Relaxed structures: In7GaTe3Se5

Biaxial strain was applied to In7GaTe3Se5 in the (0001) plane. Positive strain is tensile. Indices refer to the conventional cell of the ordered crystal (P3m1). The atoms and the rest of the lattice relaxed, so that the only stress is the imposed one.

In7GaTe3Se5 (P3m1), relaxed in rev-vdW-DF2 (VASP):
{"group": "P3m1", "cell": {"a": 4.139, "c": 34.185}, "sites": [["Ga", "1b", "1/3", "2/3", 0.668], ["In", "1b", "1/3", "2/3", 0.0794], ["In", "1b", "1/3", "2/3", 0.1617], ["In", "1b", "1/3", "2/3", 0.5905], ["In", "1c", "2/3", "1/3", 0.3356], ["In", "1c", "2/3", "1/3", 0.4172], ["In", "1c", "2/3", "1/3", 0.8363], ["In", "1c", "2/3", "1/3", 0.9182], ["Se", "1b", "1/3", "2/3", 0.9546], ["Se", "1c", "2/3", "1/3", 0.0432], ["Se", "1c", "2/3", "1/3", 0.1982], ["Se", "1c", "2/3", "1/3", 0.5543], ["Se", "1c", "2/3", "1/3", 0.698], ["Te", "1b", "1/3", "2/3", 0.2914], ["Te", "1b", "1/3", "2/3", 0.4613], ["Te", "1b", "1/3", "2/3", 0.7922]]}

In7GaTe3Se5 (P3m1), -1.5% biaxial strain in the (0001) plane, relaxed in HSE06+D3 (VASP):
{"group": "P3m1", "cell": {"a": 4.043, "c": 35.297}, "sites": [["Ga", "1b", "1/3", "2/3", 0.6658], ["In", "1b", "1/3", "2/3", 0.0816], ["In", "1b", "1/3", "2/3", 0.1606], ["In", "1b", "1/3", "2/3", 0.5913], ["In", "1c", "2/3", "1/3", 0.337], ["In", "1c", "2/3", "1/3", 0.4154], ["In", "1c", "2/3", "1/3", 0.8381], ["In", "1c", "2/3", "1/3", 0.9168], ["Se", "1b", "1/3", "2/3", 0.952], ["Se", "1c", "2/3", "1/3", 0.0465], ["Se", "1c", "2/3", "1/3", 0.1958], ["Se", "1c", "2/3", "1/3", 0.5563], ["Se", "1c", "2/3", "1/3", 0.6952], ["Te", "1b", "1/3", "2/3", 0.2941], ["Te", "1b", "1/3", "2/3", 0.4582], ["Te", "1b", "1/3", "2/3", 0.7952]]}

In7GaTe3Se5 (P3m1), -1.5% biaxial strain in the (0001) plane, relaxed in rev-vdW-DF2 (VASP):
{"group": "P3m1", "cell": {"a": 4.077, "c": 34.556}, "sites": [["Ga", "1b", "1/3", "2/3", 0.6674], ["In", "1b", "1/3", "2/3", 0.0801], ["In", "1b", "1/3", "2/3", 0.1614], ["In", "1b", "1/3", "2/3", 0.591], ["In", "1c", "2/3", "1/3", 0.3361], ["In", "1c", "2/3", "1/3", 0.4167], ["In", "1c", "2/3", "1/3", 0.8366], ["In", "1c", "2/3", "1/3", 0.9175], ["Se", "1b", "1/3", "2/3", 0.9545], ["Se", "1c", "2/3", "1/3", 0.0432], ["Se", "1c", "2/3", "1/3", 0.1985], ["Se", "1c", "2/3", "1/3", 0.554], ["Se", "1c", "2/3", "1/3", 0.6981], ["Te", "1b", "1/3", "2/3", 0.2914], ["Te", "1b", "1/3", "2/3", 0.4614], ["Te", "1b", "1/3", "2/3", 0.792]]}

In7GaTe3Se5 (P3m1), -1.5% biaxial strain in the (0001) plane, relaxed in r2SCAN+D3(BJ) (VASP):
{"group": "P3m1", "cell": {"a": 4.041, "c": 34.717}, "sites": [["Ga", "1b", "1/3", "2/3", 0.667], ["In", "1b", "1/3", "2/3", 0.0805], ["In", "1b", "1/3", "2/3", 0.1607], ["In", "1b", "1/3", "2/3", 0.5915], ["In", "1c", "2/3", "1/3", 0.3364], ["In", "1c", "2/3", "1/3", 0.416], ["In", "1c", "2/3", "1/3", 0.8374], ["In", "1c", "2/3", "1/3", 0.9174], ["Se", "1b", "1/3", "2/3", 0.9535], ["Se", "1c", "2/3", "1/3", 0.0444], ["Se", "1c", "2/3", "1/3", 0.197], ["Se", "1c", "2/3", "1/3", 0.5555], ["Se", "1c", "2/3", "1/3", 0.6969], ["Te", "1b", "1/3", "2/3", 0.2925], ["Te", "1b", "1/3", "2/3", 0.4599], ["Te", "1b", "1/3", "2/3", 0.7935]]}

In7GaTe3Se5 (P3m1), +1.5% biaxial strain in the (0001) plane, relaxed in HSE06+D3 (VASP):
{"group": "P3m1", "cell": {"a": 4.166, "c": 34.597}, "sites": [["Ga", "1b", "1/3", "2/3", 0.6672], ["In", "1b", "1/3", "2/3", 0.0803], ["In", "1b", "1/3", "2/3", 0.1611], ["In", "1b", "1/3", "2/3", 0.591], ["In", "1c", "2/3", "1/3", 0.3362], ["In", "1c", "2/3", "1/3", 0.4164], ["In", "1c", "2/3", "1/3", 0.8369], ["In", "1c", "2/3", "1/3", 0.9174], ["Se", "1b", "1/3", "2/3", 0.9513], ["Se", "1c", "2/3", "1/3", 0.0466], ["Se", "1c", "2/3", "1/3", 0.1951], ["Se", "1c", "2/3", "1/3", 0.5574], ["Se", "1c", "2/3", "1/3", 0.6954], ["Te", "1b", "1/3", "2/3", 0.2944], ["Te", "1b", "1/3", "2/3", 0.4582], ["Te", "1b", "1/3", "2/3", 0.7952]]}

In7GaTe3Se5 (P3m1), +1.5% biaxial strain in the (0001) plane, relaxed in rev-vdW-DF2 (VASP):
{"group": "P3m1", "cell": {"a": 4.201, "c": 33.825}, "sites": [["Ga", "1b", "1/3", "2/3", 0.6685], ["In", "1b", "1/3", "2/3", 0.0786], ["In", "1b", "1/3", "2/3", 0.1619], ["In", "1b", "1/3", "2/3", 0.59], ["In", "1c", "2/3", "1/3", 0.335], ["In", "1c", "2/3", "1/3", 0.4176], ["In", "1c", "2/3", "1/3", 0.8361], ["In", "1c", "2/3", "1/3", 0.919], ["Se", "1b", "1/3", "2/3", 0.9547], ["Se", "1c", "2/3", "1/3", 0.0431], ["Se", "1c", "2/3", "1/3", 0.1978], ["Se", "1c", "2/3", "1/3", 0.5545], ["Se", "1c", "2/3", "1/3", 0.6979], ["Te", "1b", "1/3", "2/3", 0.2914], ["Te", "1b", "1/3", "2/3", 0.4613], ["Te", "1b", "1/3", "2/3", 0.7925]]}

In7GaTe3Se5 (P3m1), +1.5% biaxial strain in the (0001) plane, relaxed in r2SCAN+D3(BJ) (VASP):
{"group": "P3m1", "cell": {"a": 4.164, "c": 34.032}, "sites": [["Ga", "1b", "1/3", "2/3", 0.6677], ["In", "1b", "1/3", "2/3", 0.0792], ["In", "1b", "1/3", "2/3", 0.1613], ["In", "1b", "1/3", "2/3", 0.5906], ["In", "1c", "2/3", "1/3", 0.3356], ["In", "1c", "2/3", "1/3", 0.417], ["In", "1c", "2/3", "1/3", 0.8368], ["In", "1c", "2/3", "1/3", 0.9186], ["Se", "1b", "1/3", "2/3", 0.9534], ["Se", "1c", "2/3", "1/3", 0.0445], ["Se", "1c", "2/3", "1/3", 0.1962], ["Se", "1c", "2/3", "1/3", 0.556], ["Se", "1c", "2/3", "1/3", 0.6963], ["Te", "1b", "1/3", "2/3", 0.2928], ["Te", "1b", "1/3", "2/3", 0.4599], ["Te", "1b", "1/3", "2/3", 0.794]]}

In7GaTe3Se5 (P3m1), +3% biaxial strain in the (0001) plane, relaxed in HSE06+D3 (VASP):
{"group": "P3m1", "cell": {"a": 4.227, "c": 34.182}, "sites": [["Ga", "1b", "1/3", "2/3", 0.6677], ["In", "1b", "1/3", "2/3", 0.0795], ["In", "1b", "1/3", "2/3", 0.1613], ["In", "1b", "1/3", "2/3", 0.5905], ["In", "1c", "2/3", "1/3", 0.3357], ["In", "1c", "2/3", "1/3", 0.417], ["In", "1c", "2/3", "1/3", 0.8366], ["In", "1c", "2/3", "1/3", 0.9182], ["Se", "1b", "1/3", "2/3", 0.9514], ["Se", "1c", "2/3", "1/3", 0.0465], ["Se", "1c", "2/3", "1/3", 0.1947], ["Se", "1c", "2/3", "1/3", 0.5576], ["Se", "1c", "2/3", "1/3", 0.6953], ["Te", "1b", "1/3", "2/3", 0.2944], ["Te", "1b", "1/3", "2/3", 0.4583], ["Te", "1b", "1/3", "2/3", 0.7954]]}

In7GaTe3Se5 (P3m1), +3% biaxial strain in the (0001) plane, relaxed in rev-vdW-DF2 (VASP):
{"group": "P3m1", "cell": {"a": 4.263, "c": 33.443}, "sites": [["Ga", "1b", "1/3", "2/3", 0.6691], ["In", "1b", "1/3", "2/3", 0.078], ["In", "1b", "1/3", "2/3", 0.1624], ["In", "1b", "1/3", "2/3", 0.5896], ["In", "1c", "2/3", "1/3", 0.3345], ["In", "1c", "2/3", "1/3", 0.4182], ["In", "1c", "2/3", "1/3", 0.8355], ["In", "1c", "2/3", "1/3", 0.9196], ["Se", "1b", "1/3", "2/3", 0.9545], ["Se", "1c", "2/3", "1/3", 0.0432], ["Se", "1c", "2/3", "1/3", 0.1975], ["Se", "1c", "2/3", "1/3", 0.5548], ["Se", "1c", "2/3", "1/3", 0.6978], ["Te", "1b", "1/3", "2/3", 0.2914], ["Te", "1b", "1/3", "2/3", 0.4613], ["Te", "1b", "1/3", "2/3", 0.7925]]}

In7GaTe3Se5 (P3m1), +3% biaxial strain in the (0001) plane, relaxed in r2SCAN+D3(BJ) (VASP):
{"group": "P3m1", "cell": {"a": 4.225, "c": 33.629}, "sites": [["Ga", "1b", "1/3", "2/3", 0.6686], ["In", "1b", "1/3", "2/3", 0.0782], ["In", "1b", "1/3", "2/3", 0.1615], ["In", "1b", "1/3", "2/3", 0.5903], ["In", "1c", "2/3", "1/3", 0.3351], ["In", "1c", "2/3", "1/3", 0.4176], ["In", "1c", "2/3", "1/3", 0.8364], ["In", "1c", "2/3", "1/3", 0.9193], ["Se", "1b", "1/3", "2/3", 0.9534], ["Se", "1c", "2/3", "1/3", 0.0443], ["Se", "1c", "2/3", "1/3", 0.1957], ["Se", "1c", "2/3", "1/3", 0.5564], ["Se", "1c", "2/3", "1/3", 0.6963], ["Te", "1b", "1/3", "2/3", 0.2928], ["Te", "1b", "1/3", "2/3", 0.46], ["Te", "1b", "1/3", "2/3", 0.7942]]}

In7GaTe3Se5 (P3m1), +3% biaxial strain in the (0001) plane, other dimensions held, relaxed in HSE06+D3 (VASP):
{"group": "P3m1", "cell": {"a": 4.227, "c": 34.938}, "sites": [["Ga", "1b", "1/3", "2/3", 0.6663], ["In", "1b", "1/3", "2/3", 0.0806], ["In", "1b", "1/3", "2/3", 0.1609], ["In", "1b", "1/3", "2/3", 0.5906], ["In", "1c", "2/3", "1/3", 0.3367], ["In", "1c", "2/3", "1/3", 0.4163], ["In", "1c", "2/3", "1/3", 0.8374], ["In", "1c", "2/3", "1/3", 0.9174], ["Se", "1b", "1/3", "2/3", 0.9501], ["Se", "1c", "2/3", "1/3", 0.0481], ["Se", "1c", "2/3", "1/3", 0.1937], ["Se", "1c", "2/3", "1/3", 0.5583], ["Se", "1c", "2/3", "1/3", 0.6935], ["Te", "1b", "1/3", "2/3", 0.2962], ["Te", "1b", "1/3", "2/3", 0.4568], ["Te", "1b", "1/3", "2/3", 0.797]]}

In7GaTe3Se5 (P3m1), +3% biaxial strain in the (0001) plane, other dimensions held, relaxed in rev-vdW-DF2 (VASP):
{"group": "P3m1", "cell": {"a": 4.263, "c": 34.186}, "sites": [["Ga", "1b", "1/3", "2/3", 0.668], ["In", "1b", "1/3", "2/3", 0.0788], ["In", "1b", "1/3", "2/3", 0.1617], ["In", "1b", "1/3", "2/3", 0.5899], ["In", "1c", "2/3", "1/3", 0.3353], ["In", "1c", "2/3", "1/3", 0.4174], ["In", "1c", "2/3", "1/3", 0.8365], ["In", "1c", "2/3", "1/3", 0.919], ["Se", "1b", "1/3", "2/3", 0.9535], ["Se", "1c", "2/3", "1/3", 0.0445], ["Se", "1c", "2/3", "1/3", 0.1963], ["Se", "1c", "2/3", "1/3", 0.5557], ["Se", "1c", "2/3", "1/3", 0.6964], ["Te", "1b", "1/3", "2/3", 0.2929], ["Te", "1b", "1/3", "2/3", 0.4599], ["Te", "1b", "1/3", "2/3", 0.7942]]}

In7GaTe3Se5 (P3m1), +3% biaxial strain in the (0001) plane, other dimensions held, relaxed in r2SCAN+D3(BJ) (VASP):
{"group": "P3m1", "cell": {"a": 4.225, "c": 34.388}, "sites": [["Ga", "1b", "1/3", "2/3", 0.6673], ["In", "1b", "1/3", "2/3", 0.0792], ["In", "1b", "1/3", "2/3", 0.1609], ["In", "1b", "1/3", "2/3", 0.5906], ["In", "1c", "2/3", "1/3", 0.3359], ["In", "1c", "2/3", "1/3", 0.4169], ["In", "1c", "2/3", "1/3", 0.8373], ["In", "1c", "2/3", "1/3", 0.9186], ["Se", "1b", "1/3", "2/3", 0.9523], ["Se", "1c", "2/3", "1/3", 0.0458], ["Se", "1c", "2/3", "1/3", 0.1946], ["Se", "1c", "2/3", "1/3", 0.5572], ["Se", "1c", "2/3", "1/3", 0.6948], ["Te", "1b", "1/3", "2/3", 0.2944], ["Te", "1b", "1/3", "2/3", 0.4585], ["Te", "1b", "1/3", "2/3", 0.7958]]}
